Relaxed structures from a DFT study of Si on B's site in BAs (F-43m)

They can include metastable forms, forms that only their symmetry keeps from distorting, and reference structures, such as a clean host or a free molecule. Many lattices were held, and may come from another functional.

A supercell with the defect (32 As, 31 B and 1 Si atoms, charge +1), relaxed in r2SCAN:
64
Lattice="0 9.573 0 -9.573 0 0 0 0 9.573" pbc="T T T"
B -4.786 0.001 -0.001
Si 0.001 0.001 -0.001
B -2.426 2.428 0.007
B -4.786 4.787 -0.001
B 0.001 4.787 -0.001
B -7.145 7.147 0.007
As -3.598 1.196 1.198
As -5.967 3.606 1.199
As -1.198 3.596 1.198
As -8.377 5.975 1.198
As -3.607 5.966 1.199
As -5.977 8.375 1.198
As -8.263 1.31 1.312
As -1.312 8.261 1.312
B -2.426 0.009 2.426
B -4.784 2.396 2.395
B -0.007 2.428 2.426
B -7.177 4.789 2.395
B -2.395 4.785 2.395
B -9.564 7.147 2.426
B -4.788 7.178 2.395
B -7.145 9.566 2.426
As -5.967 1.198 3.607
As -1.198 1.196 3.598
As -8.375 3.606 3.607
As -3.591 3.59 3.591
As -5.983 5.982 3.591
As -1.199 5.966 3.607
As -8.377 8.375 3.598
As -3.607 8.374 3.607
B -4.786 0.001 4.786
B 0.001 0.001 4.786
B -7.177 2.396 4.788
B -2.395 2.396 4.784
B -4.786 4.787 4.786
B 0.001 4.787 4.786
B -7.177 7.178 4.784
B -2.395 7.178 4.788
As -8.377 1.196 5.977
As -3.607 1.198 5.967
As -5.983 3.59 5.983
As -1.199 3.606 5.967
As -8.375 5.966 5.967
As -3.591 5.982 5.983
As -5.967 8.374 5.967
As -1.198 8.375 5.977
B -7.145 0.009 7.145
B -9.564 2.428 7.145
B -0.007 7.147 7.145
B -2.426 9.566 7.145
B -4.788 2.396 7.177
B -7.177 4.785 7.177
B -2.395 4.789 7.177
B -4.784 7.178 7.177
As -1.312 1.31 8.263
As -8.263 8.261 8.263
As -5.977 1.196 8.377
As -8.377 3.596 8.377
As -3.607 3.606 8.375
As -5.967 5.966 8.375
As -1.198 5.975 8.377
As -3.598 8.375 8.377
B -7.145 2.428 9.564
B -2.426 7.147 9.564

A supercell with the defect (108 As, 107 B and 1 Si atoms, charge +1), relaxed in r2SCAN:
216
Lattice="0 14.3596 0 -14.3596 0 0 0 0 14.3596" pbc="T T T"
B -9.565 0 0
B -4.794 0 0
Si -0.001 -0.001 0.001
B -7.179 2.396 0
B -2.432 2.432 0.008
B -4.8 4.801 0.002
B 0 4.794 0
B -11.964 7.18 0
B -7.18 7.18 0
B -2.395 7.18 0
B -9.559 9.559 0.002
B 0 9.566 0
B -11.927 11.927 0.008
B -7.18 11.964 0
As -8.373 1.198 1.199
As -3.603 1.197 1.198
As -10.744 3.616 1.2
As -5.987 3.593 1.198
As -1.198 3.602 1.198
As -13.161 5.987 1.199
As -8.371 5.989 1.198
As -3.594 5.986 1.198
As -10.766 8.373 1.198
As -5.989 8.37 1.198
As -1.199 8.372 1.199
As -3.617 10.743 1.201
As -13.162 10.757 1.198
As -8.373 10.766 1.198
As -10.757 13.162 1.198
As -5.987 13.161 1.199
As -13.045 1.315 1.314
As -1.317 13.043 1.317
B -7.18 0 2.395
B -2.433 0.008 2.433
B -9.565 2.397 2.396
B -4.791 2.397 2.397
B -0.008 2.432 2.432
B -11.963 4.795 2.396
B -7.179 4.789 2.395
B -2.397 4.791 2.397
B -9.57 7.18 2.395
B -4.789 7.179 2.395
B 0 7.18 2.395
B -11.962 9.569 2.397
B -7.18 9.571 2.395
B -2.397 9.565 2.397
B -14.352 11.927 2.433
B -9.568 11.963 2.397
B -4.795 11.963 2.397
B -11.927 14.352 2.432
As -10.744 1.2 3.616
As -5.987 1.197 3.594
As -1.198 1.197 3.603
As -13.16 3.616 3.616
As -8.373 3.593 3.594
As -3.592 3.591 3.592
As -10.766 5.987 3.594
As -5.984 5.983 3.592
As -1.198 5.986 3.594
As -13.162 8.373 3.594
As -8.376 8.376 3.592
As -3.594 8.372 3.594
As -1.201 10.743 3.617
As -10.768 10.768 3.592
As -5.988 10.765 3.594
As -13.162 13.161 3.603
As -8.373 13.161 3.594
As -3.617 13.158 3.617
B -4.8 0.002 4.8
B 0 0 4.794
B -11.963 2.397 4.794
B -7.179 2.396 4.789
B -2.397 2.397 4.791
B -9.571 4.788 4.788
B -4.788 4.788 4.788
B -0.002 4.801 4.8
B -11.964 7.18 4.789
B -7.18 7.18 4.787
B -2.395 7.179 4.789
B -14.357 9.559 4.8
B -9.572 9.572 4.788
B -4.788 9.572 4.788
B -11.962 11.963 4.791
B -7.18 11.964 4.789
B -2.397 11.963 4.795
B -9.559 14.358 4.8
As -13.161 1.198 5.987
As -8.371 1.198 5.989
As -3.594 1.197 5.987
As -10.766 3.594 5.987
As -5.984 3.592 5.984
As -1.198 3.593 5.987
As -13.162 5.989 5.989
As -8.376 5.984 5.984
As -3.592 5.983 5.984
As -10.768 8.376 5.984
As -5.985 8.375 5.985
As -1.198 8.37 5.989
As -13.162 10.766 5.987
As -8.376 10.767 5.984
As -3.594 10.765 5.988
As -10.766 13.162 5.987
As -5.989 13.161 5.989
As -1.199 13.161 5.987
B -11.964 0 7.179
B -7.18 0 7.18
B -2.395 0 7.18
B -9.57 2.396 7.18
B -4.789 2.396 7.179
B 0 2.396 7.179
B -11.964 4.79 7.18
B -7.179 4.788 7.179
B -2.395 4.789 7.179
B -9.572 7.18 7.179
B -4.787 7.18 7.18
B 0 7.18 7.18
B -11.964 9.571 7.179
B -7.18 9.572 7.18
B -2.395 9.571 7.18
B -9.57 11.964 7.179
B -4.789 11.964 7.18
B 0 11.964 7.18
As -10.766 1.198 8.373
As -5.989 1.198 8.371
As -1.199 1.198 8.373
As -13.162 3.593 8.373
As -8.376 3.592 8.376
As -3.594 3.593 8.373
As -10.768 5.984 8.376
As -5.984 5.984 8.376
As -1.198 5.989 8.371
As -13.162 8.37 8.371
As -8.376 8.375 8.376
As -3.592 8.376 8.376
As -10.766 10.766 8.373
As -5.984 10.767 8.376
As -1.198 10.766 8.373
As -13.161 13.161 8.373
As -8.371 13.161 8.371
As -3.594 13.161 8.373
B -9.559 0.003 9.559
B 0 0 9.565
B -11.962 2.398 9.568
B -7.18 2.396 9.57
B -2.396 2.397 9.565
B -14.357 4.801 9.559
B -9.571 4.788 9.571
B -4.788 4.788 9.571
B -11.964 7.18 9.57
B -7.179 7.18 9.572
B -2.395 7.18 9.57
B -9.571 9.572 9.571
B -4.788 9.572 9.572
B -0.002 9.559 9.559
B -11.963 11.964 9.565
B -7.179 11.964 9.57
B -2.397 11.963 9.568
B -4.8 14.358 9.559
As -3.616 1.2 10.744
As -1.2 3.616 10.744
As -13.16 10.744 10.744
As -10.744 13.159 10.744
As -13.161 1.198 10.757
As -8.373 1.198 10.766
As -10.768 3.592 10.768
As -5.987 3.594 10.766
As -13.162 5.987 10.766
As -8.376 5.984 10.768
As -3.594 5.987 10.766
As -10.766 8.372 10.766
As -5.984 8.376 10.768
As -1.198 8.373 10.766
As -8.373 10.766 10.766
As -3.592 10.768 10.768
As -5.987 13.162 10.766
As -1.198 13.162 10.757
B -11.927 0.01 11.927
B -14.35 2.433 11.927
B -0.008 11.927 11.927
B -2.432 14.352 11.927
B -7.179 0 11.964
B -9.568 2.398 11.962
B -4.794 2.397 11.963
B -11.962 4.792 11.962
B -7.18 4.79 11.964
B -2.396 4.795 11.963
B -9.57 7.18 11.964
B -4.789 7.18 11.964
B 0 7.18 11.964
B -11.963 9.565 11.963
B -7.179 9.571 11.964
B -2.397 9.569 11.962
B -9.565 11.964 11.963
B -4.791 11.963 11.962
As -1.314 1.315 13.045
As -13.045 13.046 13.045
As -10.757 1.198 13.161
As -5.987 1.198 13.161
As -13.161 3.603 13.161
As -8.373 3.593 13.162
As -3.616 3.616 13.16
As -10.766 5.987 13.162
As -5.989 5.989 13.162
As -1.199 5.987 13.161
As -13.161 8.372 13.161
As -8.371 8.37 13.162
As -3.594 8.373 13.162
As -10.744 10.744 13.16
As -5.987 10.766 13.162
As -1.198 10.757 13.162
As -8.373 13.161 13.161
As -3.603 13.161 13.162
B -11.927 2.433 14.35
B -9.559 4.801 14.357
B -4.8 9.559 14.357
B -2.433 11.927 14.352

A supercell with the defect (32 As, 31 B and 1 Si atoms, charge +1), relaxed in HSE06 with r2SCAN's correction to the forces for the k-mesh:
64
Lattice="0 9.5368 0 -9.5368 0 0 0 0 9.5368" pbc="T T T"
B -2.417 2.419 0.007
B -4.767 4.769 -0.001
B -7.118 7.12 0.007
As -3.584 1.192 1.194
As -5.945 3.592 1.195
As -1.193 3.582 1.194
As -3.594 5.943 1.195
As -8.345 5.952 1.194
As -5.955 8.343 1.194
As -8.229 1.307 1.31
As -1.31 8.227 1.31
B -2.417 0.009 2.417
B -4.766 2.387 2.385
B -0.007 2.419 2.417
B -7.149 4.771 2.385
B -2.385 4.768 2.385
B -9.527 7.12 2.417
B -4.769 7.152 2.385
B -7.118 9.53 2.417
As -5.945 1.193 3.594
As -1.193 1.192 3.585
As -8.344 3.592 3.594
As -3.578 3.576 3.578
As -1.195 5.943 3.594
As -5.961 5.959 3.578
As -8.345 8.343 3.584
As -3.594 8.342 3.594
B -9.536 0.001 4.767
B -4.767 0.001 4.767
B -7.149 2.387 4.769
B -2.385 2.387 4.766
B -4.767 4.77 4.767
B 0.001 4.769 4.767
B -7.149 7.151 4.766
B -2.385 7.152 4.769
As -3.594 1.193 5.945
As -1.195 3.592 5.945
As -8.344 5.943 5.945
As -5.945 8.341 5.945
As -8.345 1.192 5.955
As -5.961 3.576 5.961
As -3.578 5.959 5.961
As -1.193 8.343 5.955
B -7.118 0.009 7.118
B -9.528 2.419 7.118
B -4.769 2.387 7.149
B -7.149 4.767 7.149
B -2.385 4.771 7.149
B -0.007 7.12 7.118
B -4.766 7.151 7.149
B -2.417 9.53 7.118
As -1.31 1.308 8.229
As -8.229 8.227 8.229
As -5.955 1.192 8.345
As -8.345 3.582 8.345
As -3.594 3.592 8.344
As -5.945 5.943 8.344
As -1.193 5.952 8.345
As -3.584 8.343 8.345
Si -9.536 0.001 9.536
B -4.767 0.001 9.536
B -7.118 2.419 9.528
B -9.536 4.769 9.536
B -2.417 7.12 9.527

A supercell with the defect (32 As, 31 B and 1 Si atoms, charge +1), relaxed in PBEsol with r2SCAN's correction to the forces for the k-mesh:
64
Lattice="0 9.5552 0 -9.5552 0 0 0 0 9.5552" pbc="T T T"
Si 0 0 0
B -2.422 2.424 0.008
B -7.131 7.133 0.008
As -3.591 1.194 1.196
As -5.956 3.599 1.198
As -1.196 3.589 1.196
As -8.361 5.964 1.196
As -3.601 5.954 1.198
As -5.966 8.36 1.196
As -8.242 1.314 1.315
As -1.317 8.239 1.317
B -2.422 0.01 2.422
B -4.775 2.392 2.39
B -0.008 2.424 2.422
B -7.163 4.78 2.39
B -2.39 4.777 2.39
B -9.545 7.133 2.422
B -4.779 7.165 2.39
B -7.131 9.547 2.422
As -5.956 1.196 3.601
As -1.196 1.194 3.591
As -8.359 3.599 3.601
As -3.585 3.583 3.585
As -5.972 5.971 3.585
As -1.198 5.954 3.601
As -8.361 8.36 3.591
As -3.601 8.357 3.601
B -9.554 0.001 4.777
B -4.777 0.001 4.777
B -7.163 2.392 4.778
B -2.39 2.392 4.775
B -9.554 4.778 4.777
B -4.777 4.779 4.777
B -7.163 7.165 4.775
B -2.39 7.165 4.778
As -8.361 1.194 5.966
As -3.601 1.196 5.956
As -5.972 3.583 5.972
As -1.198 3.599 5.956
As -8.359 5.954 5.956
As -3.585 5.971 5.972
As -5.956 8.357 5.956
As -1.196 8.36 5.966
B -7.131 0.011 7.131
B -9.545 2.424 7.131
B -0.008 7.133 7.131
B -2.422 9.547 7.131
B -4.778 2.392 7.163
B -7.163 4.777 7.163
B -2.39 4.78 7.163
B -4.775 7.165 7.163
As -1.315 1.314 8.242
As -8.241 8.24 8.242
As -5.966 1.194 8.361
As -8.361 3.59 8.361
As -3.601 3.599 8.36
As -5.956 5.954 8.359
As -1.196 5.964 8.361
As -3.591 8.36 8.361
B -7.131 2.424 9.545
B -2.422 7.133 9.545
B -4.777 0.001 9.554
B -9.554 4.778 9.554
B -4.777 4.778 9.554
